Relaxed structures: Hf2Sn

Biaxial strain was applied to Hf2Sn in the (001) plane. Positive strain is tensile. The atoms and the rest of the lattice relaxed, so that the only stress is the imposed one.

Hf2Sn (I4/mmm), relaxed in r2SCAN+SOC:
{"group": "I4/mmm", "cell": {"a": 3.661, "c": 9.679}, "sites": [["Hf", "4e", 0, 0, 0.3359], ["Sn", "2a", 0, 0, 0]]}

Hf2Sn (I4/mmm), relaxed in HSE06:
{"group": "I4/mmm", "cell": {"a": 3.665, "c": 9.729}, "sites": [["Hf", "4e", 0, 0, 0.3362], ["Sn", "2a", 0, 0, 0]]}

Hf2Sn (I4/mmm), -1.5% biaxial strain in the (001) plane, relaxed in r2SCAN:
{"group": "I4/mmm", "cell": {"a": 3.608, "c": 9.816}, "sites": [["Hf", "4e", 0, 0, 0.336], ["Sn", "2a", 0, 0, 0]]}

Hf2Sn (I4/mmm), -1.5% biaxial strain in the (001) plane, relaxed in PBEsol:
{"group": "I4/mmm", "cell": {"a": 3.583, "c": 9.726}, "sites": [["Hf", "4e", 0, 0, 0.3357], ["Sn", "2a", 0, 0, 0]]}

Hf2Sn (I4/mmm), -1.5% biaxial strain in the (001) plane, relaxed in r2SCAN+SOC:
{"group": "I4/mmm", "cell": {"a": 3.606, "c": 9.808}, "sites": [["Hf", "4e", 0, 0, 0.3359], ["Sn", "2a", 0, 0, 0]]}

Hf2Sn (I4/mmm), -1.5% biaxial strain in the (001) plane, relaxed in HSE06:
{"group": "I4/mmm", "cell": {"a": 3.61, "c": 9.86}, "sites": [["Hf", "4e", 0, 0, 0.3365], ["Sn", "2a", 0, 0, 0]]}

Hf2Sn (I4/mmm), +1.5% biaxial strain in the (001) plane, relaxed in r2SCAN:
{"group": "I4/mmm", "cell": {"a": 3.718, "c": 9.579}, "sites": [["Hf", "4e", 0, 0, 0.3359], ["Sn", "2a", 0, 0, 0]]}

Hf2Sn (I4/mmm), +1.5% biaxial strain in the (001) plane, relaxed in PBEsol:
{"group": "I4/mmm", "cell": {"a": 3.692, "c": 9.477}, "sites": [["Hf", "4e", 0, 0, 0.3356], ["Sn", "2a", 0, 0, 0]]}

Hf2Sn (I4/mmm), +1.5% biaxial strain in the (001) plane, relaxed in r2SCAN+SOC:
{"group": "I4/mmm", "cell": {"a": 3.716, "c": 9.569}, "sites": [["Hf", "4e", 0, 0, 0.3358], ["Sn", "2a", 0, 0, 0]]}

Hf2Sn (I4/mmm), +1.5% biaxial strain in the (001) plane, relaxed in HSE06:
{"group": "I4/mmm", "cell": {"a": 3.719, "c": 9.619}, "sites": [["Hf", "4e", 0, 0, 0.336], ["Sn", "2a", 0, 0, 0]]}

Hf2Sn (I4/mmm), +3% biaxial strain in the (001) plane, relaxed in r2SCAN:
{"group": "I4/mmm", "cell": {"a": 3.773, "c": 9.485}, "sites": [["Hf", "4e", 0, 0, 0.3358], ["Sn", "2a", 0, 0, 0]]}

Hf2Sn (I4/mmm), +3% biaxial strain in the (001) plane, relaxed in PBEsol:
{"group": "I4/mmm", "cell": {"a": 3.747, "c": 9.377}, "sites": [["Hf", "4e", 0, 0, 0.3356], ["Sn", "2a", 0, 0, 0]]}

Hf2Sn (I4/mmm), +3% biaxial strain in the (001) plane, relaxed in r2SCAN+SOC:
{"group": "I4/mmm", "cell": {"a": 3.771, "c": 9.474}, "sites": [["Hf", "4e", 0, 0, 0.3357], ["Sn", "2a", 0, 0, 0]]}

Hf2Sn (I4/mmm), +3% biaxial strain in the (001) plane, relaxed in HSE06:
{"group": "I4/mmm", "cell": {"a": 3.774, "c": 9.527}, "sites": [["Hf", "4e", 0, 0, 0.3357], ["Sn", "2a", 0, 0, 0]]}

Hf2Sn (I4/mmm), +3% biaxial strain in the (001) plane, other dimensions held, relaxed in r2SCAN:
{"group": "I4/mmm", "cell": {"a": 3.773, "c": 9.689}, "sites": [["Hf", "4e", 0, 0, 0.3358], ["Sn", "2a", 0, 0, 0]]}

Hf2Sn (I4/mmm), +3% biaxial strain in the (001) plane, other dimensions held, relaxed in PBEsol:
{"group": "I4/mmm", "cell": {"a": 3.747, "c": 9.592}, "sites": [["Hf", "4e", 0, 0, 0.3355], ["Sn", "2a", 0, 0, 0]]}

Hf2Sn (I4/mmm), +3% biaxial strain in the (001) plane, other dimensions held, relaxed in r2SCAN+SOC:
{"group": "I4/mmm", "cell": {"a": 3.771, "c": 9.679}, "sites": [["Hf", "4e", 0, 0, 0.3357], ["Sn", "2a", 0, 0, 0]]}

Hf2Sn (I4/mmm), +3% biaxial strain in the (001) plane, other dimensions held, relaxed in HSE06:
{"group": "I4/mmm", "cell": {"a": 3.774, "c": 9.729}, "sites": [["Hf", "4e", 0, 0, 0.3358], ["Sn", "2a", 0, 0, 0]]}
